Relaxed structures: BaPt4In

In BaPt4In, one Ba atom in 4 was replaced by Sr, Cs or Eu. All runs used one cell of 24 atoms, in which the atoms and the lattice relaxed.

BaPt4In (F-43m), relaxed in PBEsol (our DFT code):
{"group": "F-43m", "cell": {"a": 7.724}, "sites": [["Ba", "4a", 0, 0, 0], ["In", "4c", 0.25, 0.25, 0.25], ["Pt", "16e", 0.1242, 0.1242, 0.6242]]}

BaPt4In (F-43m), relaxed in HSE06 (our DFT code):
{"group": "F-43m", "cell": {"a": 7.775}, "sites": [["Ba", "4a", 0, 0, 0], ["In", "4c", 0.25, 0.25, 0.25], ["Pt", "16e", 0.1241, 0.1241, 0.6241]]}

BaPt4In (F-43m), relaxed in rev-vdW-DF2 (CP2K):
{"group": "F-43m", "cell": {"a": 7.845}, "sites": [["Ba", "4a", 0, 0, 0], ["In", "4c", 0.25, 0.25, 0.25], ["Pt", "16e", 0.1241, 0.1241, 0.6241]]}

Sr substituting for Ba in BaPt4In (F-43m), 1 in 4, relaxed in PBEsol (our DFT code):
{"group": "P-43m", "cell": {"a": 7.702}, "sites": [["Ba", "3c", 0, 0.5, 0.5], ["In", "4e", 0.2447, 0.2447, 0.2447], ["Pt", "4e", 0.3754, 0.3754, 0.6246], ["Pt", "12i", 0.1228, 0.1228, 0.6268], ["Sr", "1a", 0, 0, 0]]}

Sr substituting for Ba in BaPt4In (F-43m), 1 in 4, relaxed in r2SCAN (our DFT code):
{"group": "P-43m", "cell": {"a": 7.771}, "sites": [["Ba", "3c", 0, 0.5, 0.5], ["In", "4e", 0.2434, 0.2434, 0.2434], ["Pt", "4e", 0.3754, 0.3754, 0.6246], ["Pt", "12i", 0.1225, 0.1225, 0.6272], ["Sr", "1a", 0, 0, 0]]}

Sr substituting for Ba in BaPt4In (F-43m), 1 in 4, relaxed in HSE06 (our DFT code):
{"group": "P-43m", "cell": {"a": 7.75}, "sites": [["Ba", "3c", 0, 0.5, 0.5], ["In", "4e", 0.2443, 0.2443, 0.2443], ["Pt", "4e", 0.3754, 0.3754, 0.6246], ["Pt", "12i", 0.1227, 0.1227, 0.6269], ["Sr", "1a", 0, 0, 0]]}

Cs substituting for Ba in BaPt4In (F-43m), 1 in 4, relaxed in PBEsol (our DFT code):
{"group": "P-43m", "cell": {"a": 7.735}, "sites": [["Ba", "3c", 0, 0.5, 0.5], ["Cs", "1a", 0, 0, 0], ["In", "4e", 0.2464, 0.2464, 0.2464], ["Pt", "4e", 0.3765, 0.3765, 0.6235], ["Pt", "12i", 0.1258, 0.1258, 0.6219]]}

Cs substituting for Ba in BaPt4In (F-43m), 1 in 4, relaxed in r2SCAN (our DFT code):
{"group": "P-43m", "cell": {"a": 7.809}, "sites": [["Ba", "3c", 0, 0.5, 0.5], ["Cs", "1a", 0, 0, 0], ["In", "4e", 0.2457, 0.2457, 0.2457], ["Pt", "4e", 0.3767, 0.3767, 0.6233], ["Pt", "12i", 0.1261, 0.1261, 0.6213]]}

Cs substituting for Ba in BaPt4In (F-43m), 1 in 4, relaxed in HSE06 (our DFT code):
{"group": "P-43m", "cell": {"a": 7.786}, "sites": [["Ba", "3c", 0, 0.5, 0.5], ["Cs", "1a", 0, 0, 0], ["In", "4e", 0.2457, 0.2457, 0.2457], ["Pt", "4e", 0.3766, 0.3766, 0.6234], ["Pt", "12i", 0.1259, 0.1259, 0.6216]]}

Cs substituting for Ba in BaPt4In (F-43m), 1 in 4, relaxed in rev-vdW-DF2 (CP2K):
{"group": "P-43m", "cell": {"a": 7.857}, "sites": [["Ba", "3c", 0, 0.5, 0.5], ["Cs", "1a", 0, 0, 0], ["In", "4e", 0.2463, 0.2463, 0.2463], ["Pt", "4e", 0.3766, 0.3766, 0.6234], ["Pt", "12i", 0.1257, 0.1257, 0.6218]]}

Eu substituting for Ba in BaPt4In (F-43m), 1 in 4, spin-polarized, relaxed in PBEsol (our DFT code):
{"group": "P-43m", "cell": {"a": 7.69}, "sites": [["Ba", "3c", 0, 0.5, 0.5], ["Eu", "1a", 0, 0, 0], ["In", "4e", 0.244, 0.244, 0.244], ["Pt", "4e", 0.3752, 0.3752, 0.6248], ["Pt", "12i", 0.1219, 0.1219, 0.6285]]}

Eu substituting for Ba in BaPt4In (F-43m), 1 in 4, spin-polarized, relaxed in r2SCAN (our DFT code):
{"group": "P-43m", "cell": {"a": 7.76}, "sites": [["Ba", "3c", 0, 0.5, 0.5], ["Eu", "1a", 0, 0, 0], ["In", "4e", 0.2426, 0.2426, 0.2426], ["Pt", "4e", 0.3753, 0.3753, 0.6247], ["Pt", "12i", 0.1217, 0.1217, 0.6289]]}

Eu substituting for Ba in BaPt4In (F-43m), 1 in 4, spin-polarized, relaxed in HSE06 (our DFT code):
{"group": "P-43m", "cell": {"a": 7.745}, "sites": [["Ba", "3c", 0, 0.5, 0.5], ["Eu", "1a", 0, 0, 0], ["In", "4e", 0.2431, 0.2431, 0.2431], ["Pt", "4e", 0.3754, 0.3754, 0.6246], ["Pt", "12i", 0.1223, 0.1223, 0.6276]]}
